Relaxed structures: AuCu3Sn4

Biaxial strain was applied to AuCu3Sn4 in the (001) plane. Positive strain is tensile. Indices refer to the conventional cell of the ordered crystal (P2/m). On the hexagonal axes of the simpler crystal in which Cu and Au aren't told apart, (001) is of the type {10-10}. The atoms and the rest of the lattice relaxed, so that the only stress is the imposed one.

AuCu3Sn4 (P2/m), -0.8% biaxial strain in the (001) plane, relaxed in PBE (VASP):
{"group": "P2/m", "cell": {"a": 5.181, "b": 4.244, "c": 7.435, "beta": 90.39}, "sites": [["Au", "1a", 0, 0, 0], ["Cu", "1d", 0.5, 0, 0], ["Cu", "1f", 0, 0.5, 0.5], ["Cu", "1h", 0.5, 0.5, 0.5], ["Sn", "2m", 0.2499, 0, 0.3425], ["Sn", "2n", 0.269, 0.5, 0.8227]]}

AuCu3Sn4 (P2/m), +0.8% biaxial strain in the (001) plane, relaxed in PBE (VASP):
{"group": "P2/m", "cell": {"a": 5.264, "b": 4.312, "c": 7.269, "beta": 90.18}, "sites": [["Au", "1a", 0, 0, 0], ["Cu", "1d", 0.5, 0, 0], ["Cu", "1f", 0, 0.5, 0.5], ["Cu", "1h", 0.5, 0.5, 0.5], ["Sn", "2m", 0.2496, 0, 0.3487], ["Sn", "2n", 0.2695, 0.5, 0.8294]]}

AuCu3Sn4 (P2/m), +1.6% biaxial strain in the (001) plane, relaxed in PBE (VASP):
{"group": "P2/m", "cell": {"a": 5.306, "b": 4.346, "c": 7.208, "beta": 90.06}, "sites": [["Au", "1a", 0, 0, 0], ["Cu", "1d", 0.5, 0, 0], ["Cu", "1f", 0, 0.5, 0.5], ["Cu", "1h", 0.5, 0.5, 0.5], ["Sn", "2m", 0.2496, 0, 0.3509], ["Sn", "2n", 0.2695, 0.5, 0.832]]}

AuCu3Sn4 (P2/m), +1.6% biaxial strain in the (001) plane, other dimensions held, relaxed in PBE (VASP):
{"group": "P2/m", "cell": {"a": 5.306, "b": 4.346, "c": 7.344, "beta": 90.27}, "sites": [["Au", "1a", 0, 0, 0], ["Cu", "1d", 0.5, 0, 0], ["Cu", "1f", 0, 0.5, 0.5], ["Cu", "1h", 0.5, 0.5, 0.5], ["Sn", "2m", 0.2492, 0, 0.3485], ["Sn", "2n", 0.2689, 0.5, 0.8292]]}
